Crystal record: MgNiGe2N4 (Cm)

This crystal was modelled from MgSnGe2N4 (Cm; itself made from SnGeN2 by substitution) by replacing Sn by Pb, then replacing Pb by Ni.

Method
The geometry is from PBEsol (Quantum ESPRESSO, 45 Ry cutoff) under symmetry constraints. Values from the machine-learned potential PET-OMat-S follow a separate relaxation.

Computing times, on virtual CPUs of a shared server
Method | k-points | One run
PBEsol (Quantum ESPRESSO) | 8×8×8 | 2.7 min on 16 CPUs
PET-OMat-S | n/a | under 1 s on 1 CPU
One run is the wall time to compute the 8-atom cell from scratch, at fixed geometry with those k-points, plus any analysis of its bands, orbitals and charges, which differs between methods.

A machine-learned potential finds that this structure, once disturbed, distorts and gains at least 229 meV per atom. The density of states is a broadened average over interpolated bands, and can be 20% or more from the value at the Fermi level itself. The spins were started parallel, and another order may lie lower.

Structure
The crystal is monoclinic (Cm). Its primitive cell in JSON:
{"lattice_angstrom": [[4.6779, -2.6214, -0.1136], [4.6779, 2.6214, -0.1136], [-2.9431, 0.0, 4.2837]], "species": ["N", "N", "N", "N", "Mg", "Ge", "Ge", "Ni"], "fractional": [[0.6127, 0.6127, 0.9674], [0.3944, 0.3944, 0.2395], [0.9979, 0.5053, 0.5892], [0.5053, 0.9979, 0.5892], [0.1686, 0.1686, 0.2053], [0.6158, 0.6158, 0.6179], [0.3901, 0.3901, 0.885], [0.8152, 0.8152, 0.4065]]}

Stability
At 0 K, PET-OMat-S finds it unstable, with imaginary vibration at the zone centre (down to 194i cm⁻¹). In PBEsol it is unstable against its elements.

Properties
Property | Method and value
Formation energy (eV/atom) | PBEsol gives 0.049, PET-OMat-S gives 0.094
Spin moment per atom (μB) | PBEsol gives 0.15
Volume per atom (Å³) | PBEsol gives 12.91, PET-OMat-S gives 13.37
Density of states at E_F (states/eV per atom) | PBEsol gives 0.36

It has no band gap in PBEsol, and the states at the Fermi level are mainly Ni d and N p.